Relaxed structures: AgCu3Zn4

A uniaxial stress strained AgCu3Zn4 along [001]. Positive strain is tensile. The atoms and the rest of the lattice relaxed, so that the only stress is the imposed one.

AgCu3Zn4 (P4/mmm), relaxed in PBEsol (our DFT code):
{"group": "P4/mmm", "cell": {"a": 3.943, "c": 6.717}, "sites": [["Ag", "1d", 0.5, 0.5, 0.5], ["Cu", "1a", 0, 0, 0], ["Cu", "1b", 0, 0, 0.5], ["Cu", "1c", 0.5, 0.5, 0], ["Zn", "4i", 0, 0.5, 0.2357]]}

AgCu3Zn4 (P4/mmm), relaxed in r2SCAN+D3(BJ) (our DFT code):
{"group": "P4/mmm", "cell": {"a": 3.944, "c": 6.655}, "sites": [["Ag", "1d", 0.5, 0.5, 0.5], ["Cu", "1a", 0, 0, 0], ["Cu", "1b", 0, 0, 0.5], ["Cu", "1c", 0.5, 0.5, 0], ["Zn", "4i", 0, 0.5, 0.2349]]}

AgCu3Zn4 (P4/mmm), relaxed in LDA (SIESTA):
{"group": "P4/mmm", "cell": {"a": 3.897, "c": 6.564}, "sites": [["Ag", "1d", 0.5, 0.5, 0.5], ["Cu", "1a", 0, 0, 0], ["Cu", "1b", 0, 0, 0.5], ["Cu", "1c", 0.5, 0.5, 0], ["Zn", "4i", 0, 0.5, 0.2341]]}

AgCu3Zn4 (P4/mmm), -1.5% uniaxial strain along [001], relaxed in r2SCAN (our DFT code) (doubtful: the k-mesh, or the interpolation on it, may be too coarse):
{"group": "P4/mmm", "cell": {"a": 3.998, "c": 6.613}, "sites": [["Ag", "1d", 0.5, 0.5, 0.5], ["Cu", "1a", 0, 0, 0], ["Cu", "1b", 0, 0, 0.5], ["Cu", "1c", 0.5, 0.5, 0], ["Zn", "4i", 0, 0.5, 0.2345]]}

AgCu3Zn4 (P4/mmm), -1.5% uniaxial strain along [001], relaxed in PBEsol (our DFT code) (doubtful: the k-mesh, or the interpolation on it, may be too coarse):
{"group": "P4/mmm", "cell": {"a": 3.968, "c": 6.617}, "sites": [["Ag", "1d", 0.5, 0.5, 0.5], ["Cu", "1a", 0, 0, 0], ["Cu", "1b", 0, 0, 0.5], ["Cu", "1c", 0.5, 0.5, 0], ["Zn", "4i", 0, 0.5, 0.2356]]}

AgCu3Zn4 (P4/mmm), -1.5% uniaxial strain along [001], relaxed in r2SCAN+D3(BJ) (our DFT code) (doubtful: the k-mesh, or the interpolation on it, may be too coarse):
{"group": "P4/mmm", "cell": {"a": 3.969, "c": 6.555}, "sites": [["Ag", "1d", 0.5, 0.5, 0.5], ["Cu", "1a", 0, 0, 0], ["Cu", "1b", 0, 0, 0.5], ["Cu", "1c", 0.5, 0.5, 0], ["Zn", "4i", 0, 0.5, 0.2347]]}

AgCu3Zn4 (P4/mmm), -1.5% uniaxial strain along [001], relaxed in LDA (SIESTA):
{"group": "P4/mmm", "cell": {"a": 3.926, "c": 6.466}, "sites": [["Ag", "1d", 0.5, 0.5, 0.5], ["Cu", "1a", 0, 0, 0], ["Cu", "1b", 0, 0, 0.5], ["Cu", "1c", 0.5, 0.5, 0], ["Zn", "4i", 0, 0.5, 0.2339]]}

AgCu3Zn4 (P4/mmm), -0.75% uniaxial strain along [001], relaxed in r2SCAN (our DFT code) (doubtful: the k-mesh, or the interpolation on it, may be too coarse):
{"group": "P4/mmm", "cell": {"a": 3.985, "c": 6.664}, "sites": [["Ag", "1d", 0.5, 0.5, 0.5], ["Cu", "1a", 0, 0, 0], ["Cu", "1b", 0, 0, 0.5], ["Cu", "1c", 0.5, 0.5, 0], ["Zn", "4i", 0, 0.5, 0.2346]]}

AgCu3Zn4 (P4/mmm), -0.75% uniaxial strain along [001], relaxed in PBEsol (our DFT code) (doubtful: the k-mesh, or the interpolation on it, may be too coarse):
{"group": "P4/mmm", "cell": {"a": 3.956, "c": 6.667}, "sites": [["Ag", "1d", 0.5, 0.5, 0.5], ["Cu", "1a", 0, 0, 0], ["Cu", "1b", 0, 0, 0.5], ["Cu", "1c", 0.5, 0.5, 0], ["Zn", "4i", 0, 0.5, 0.2356]]}

AgCu3Zn4 (P4/mmm), -0.75% uniaxial strain along [001], relaxed in r2SCAN+D3(BJ) (our DFT code) (doubtful: the k-mesh, or the interpolation on it, may be too coarse):
{"group": "P4/mmm", "cell": {"a": 3.955, "c": 6.605}, "sites": [["Ag", "1d", 0.5, 0.5, 0.5], ["Cu", "1a", 0, 0, 0], ["Cu", "1b", 0, 0, 0.5], ["Cu", "1c", 0.5, 0.5, 0], ["Zn", "4i", 0, 0.5, 0.2349]]}

AgCu3Zn4 (P4/mmm), -0.75% uniaxial strain along [001], relaxed in LDA (SIESTA):
{"group": "P4/mmm", "cell": {"a": 3.911, "c": 6.515}, "sites": [["Ag", "1d", 0.5, 0.5, 0.5], ["Cu", "1a", 0, 0, 0], ["Cu", "1b", 0, 0, 0.5], ["Cu", "1c", 0.5, 0.5, 0], ["Zn", "4i", 0, 0.5, 0.234]]}

AgCu3Zn4 (P4/mmm), +0.75% uniaxial strain along [001], relaxed in r2SCAN (our DFT code) (doubtful: the k-mesh, or the interpolation on it, may be too coarse):
{"group": "P4/mmm", "cell": {"a": 3.96, "c": 6.764}, "sites": [["Ag", "1d", 0.5, 0.5, 0.5], ["Cu", "1a", 0, 0, 0], ["Cu", "1b", 0, 0, 0.5], ["Cu", "1c", 0.5, 0.5, 0], ["Zn", "4i", 0, 0.5, 0.2348]]}

AgCu3Zn4 (P4/mmm), +0.75% uniaxial strain along [001], relaxed in PBEsol (our DFT code) (doubtful: the k-mesh, or the interpolation on it, may be too coarse):
{"group": "P4/mmm", "cell": {"a": 3.93, "c": 6.768}, "sites": [["Ag", "1d", 0.5, 0.5, 0.5], ["Cu", "1a", 0, 0, 0], ["Cu", "1b", 0, 0, 0.5], ["Cu", "1c", 0.5, 0.5, 0], ["Zn", "4i", 0, 0.5, 0.2357]]}

AgCu3Zn4 (P4/mmm), +0.75% uniaxial strain along [001], relaxed in r2SCAN+D3(BJ) (our DFT code) (doubtful: the k-mesh, or the interpolation on it, may be too coarse):
{"group": "P4/mmm", "cell": {"a": 3.932, "c": 6.704}, "sites": [["Ag", "1d", 0.5, 0.5, 0.5], ["Cu", "1a", 0, 0, 0], ["Cu", "1b", 0, 0, 0.5], ["Cu", "1c", 0.5, 0.5, 0], ["Zn", "4i", 0, 0.5, 0.235]]}

AgCu3Zn4 (P4/mmm), +0.75% uniaxial strain along [001], relaxed in LDA (SIESTA):
{"group": "P4/mmm", "cell": {"a": 3.884, "c": 6.614}, "sites": [["Ag", "1d", 0.5, 0.5, 0.5], ["Cu", "1a", 0, 0, 0], ["Cu", "1b", 0, 0, 0.5], ["Cu", "1c", 0.5, 0.5, 0], ["Zn", "4i", 0, 0.5, 0.2342]]}

AgCu3Zn4 (P4/mmm), +1.5% uniaxial strain along [001], relaxed in r2SCAN (our DFT code) (doubtful: the k-mesh, or the interpolation on it, may be too coarse):
{"group": "P4/mmm", "cell": {"a": 3.947, "c": 6.815}, "sites": [["Ag", "1d", 0.5, 0.5, 0.5], ["Cu", "1a", 0, 0, 0], ["Cu", "1b", 0, 0, 0.5], ["Cu", "1c", 0.5, 0.5, 0], ["Zn", "4i", 0, 0.5, 0.2348]]}

AgCu3Zn4 (P4/mmm), +1.5% uniaxial strain along [001], relaxed in PBEsol (our DFT code) (doubtful: the k-mesh, or the interpolation on it, may be too coarse):
{"group": "P4/mmm", "cell": {"a": 3.915, "c": 6.818}, "sites": [["Ag", "1d", 0.5, 0.5, 0.5], ["Cu", "1a", 0, 0, 0], ["Cu", "1b", 0, 0, 0.5], ["Cu", "1c", 0.5, 0.5, 0], ["Zn", "4i", 0, 0.5, 0.2358]]}

AgCu3Zn4 (P4/mmm), +1.5% uniaxial strain along [001], relaxed in r2SCAN+D3(BJ) (our DFT code) (doubtful: the k-mesh, or the interpolation on it, may be too coarse):
{"group": "P4/mmm", "cell": {"a": 3.918, "c": 6.754}, "sites": [["Ag", "1d", 0.5, 0.5, 0.5], ["Cu", "1a", 0, 0, 0], ["Cu", "1b", 0, 0, 0.5], ["Cu", "1c", 0.5, 0.5, 0], ["Zn", "4i", 0, 0.5, 0.2351]]}

AgCu3Zn4 (P4/mmm), +1.5% uniaxial strain along [001], relaxed in LDA (SIESTA):
{"group": "P4/mmm", "cell": {"a": 3.87, "c": 6.663}, "sites": [["Ag", "1d", 0.5, 0.5, 0.5], ["Cu", "1a", 0, 0, 0], ["Cu", "1b", 0, 0, 0.5], ["Cu", "1c", 0.5, 0.5, 0], ["Zn", "4i", 0, 0.5, 0.2343]]}

AgCu3Zn4 (P4/mmm), +1.5% uniaxial strain along [001], other dimensions held, relaxed in r2SCAN (our DFT code):
{"group": "P4/mmm", "cell": {"a": 3.973, "c": 6.815}, "sites": [["Ag", "1d", 0.5, 0.5, 0.5], ["Cu", "1a", 0, 0, 0], ["Cu", "1b", 0, 0, 0.5], ["Cu", "1c", 0.5, 0.5, 0], ["Zn", "4i", 0, 0.5, 0.2346]]}

AgCu3Zn4 (P4/mmm), +1.5% uniaxial strain along [001], other dimensions held, relaxed in PBEsol (our DFT code):
{"group": "P4/mmm", "cell": {"a": 3.943, "c": 6.818}, "sites": [["Ag", "1d", 0.5, 0.5, 0.5], ["Cu", "1a", 0, 0, 0], ["Cu", "1b", 0, 0, 0.5], ["Cu", "1c", 0.5, 0.5, 0], ["Zn", "4i", 0, 0.5, 0.2356]]}

AgCu3Zn4 (P4/mmm), +1.5% uniaxial strain along [001], other dimensions held, relaxed in r2SCAN+D3(BJ) (our DFT code):
{"group": "P4/mmm", "cell": {"a": 3.944, "c": 6.754}, "sites": [["Ag", "1d", 0.5, 0.5, 0.5], ["Cu", "1a", 0, 0, 0], ["Cu", "1b", 0, 0, 0.5], ["Cu", "1c", 0.5, 0.5, 0], ["Zn", "4i", 0, 0.5, 0.2349]]}

AgCu3Zn4 (P4/mmm), +1.5% uniaxial strain along [001], other dimensions held, relaxed in LDA (SIESTA):
{"group": "P4/mmm", "cell": {"a": 3.897, "c": 6.663}, "sites": [["Ag", "1d", 0.5, 0.5, 0.5], ["Cu", "1a", 0, 0, 0], ["Cu", "1b", 0, 0, 0.5], ["Cu", "1c", 0.5, 0.5, 0], ["Zn", "4i", 0, 0.5, 0.2341]]}
